Computed properties of Sc4ZrCu (P4/mmm)

The starting structure is a calculated one from the Alexandria database (agm005933805).

How was it computed?
r2SCAN: meta-GGA DFT, gave the structure
PBEsol: plane-wave DFT, relaxed for itself

Computing times, on virtual CPUs of a shared AMD EPYC server
Method | k-points | One run
r2SCAN | 13×13×3 | 43 s on 1 CPU
PBEsol | 13×13×3 | 28 s on 1 CPU
r2SCAN+SOC | 13×13×3 | 81 s on 1 CPU
HSE06 | 11×11×3 | 64 s on 6 CPUs
One run is the wall time to compute the 6-atom cell from scratch, at fixed geometry with those k-points, plus any analysis of its bands, orbitals and charges, which differs between methods.

The plasma energy is the unscreened one, from the bands' slopes on the Fermi surface, which was sampled on a fine grid of its own, and not on the k-mesh. It is not the plasmon's energy, which is shifted by transitions between bands. Among metals that have been measured, Drude fits to optical data mostly come within 10% of such values for simple and noble metals. They are up to about 40% lower for transition metals and their compounds, and lower still for strongly correlated ones. The mean over directions is a root mean square, and can be far from the value in any one direction: here the values in the basal plane and along c differ by a factor of up to 1.6. The resistivity is only the part that phonons cause in a perfect, ordered crystal, by the Boltzmann equation with harmonic phonons and no thermal expansion. In tests, half of 74 compounds measured 1.1 to 2 times r2SCAN's value, or 1.2 to 2.1 times PBEsol's, in part from their defects. A quarter measured more, carbides often several times as much, and a few about a third less than was computed. With a mean free path under about 3 nm a real metal's resistivity begins to saturate. That is left out, and may be why PBEsol puts titanium's and vanadium's about 25% high. Vanadium's is 60% high in r2SCAN, which makes its coupling too strong. The mean over directions is the inverse of the mean conductivity, and is near a polycrystal's value.

Where are the atoms?
Tetragonal, P4/mmm (No. 123), with a = 3.206 Å, c = 12.920 Å
Sc 2g (0, 0, 0.3748), 2h (1/2, 1/2, 0.1749)
Cu 1d (1/2, 1/2, 1/2)
Zr 1a (0, 0, 0)

What does the calculation predict?
Method | Formation energy (eV/atom) | Volume per atom (Å³) | Resistivity from phonons at 300 K (mean over directions), in μΩ cm | Drude plasma energy (mean over directions), in eV
r2SCAN | −0.070 | 22.13 | 93.9 | 2.86
PBEsol | −0.066 | 21.11 | 79.2 | 3.00

It has no band gap in r2SCAN, and the states at the Fermi level are mainly Sc d. It has none in HSE06 either.

What is known of its stability?
At 0 K, r2SCAN finds no imaginary vibration in a supercell of 192 atoms.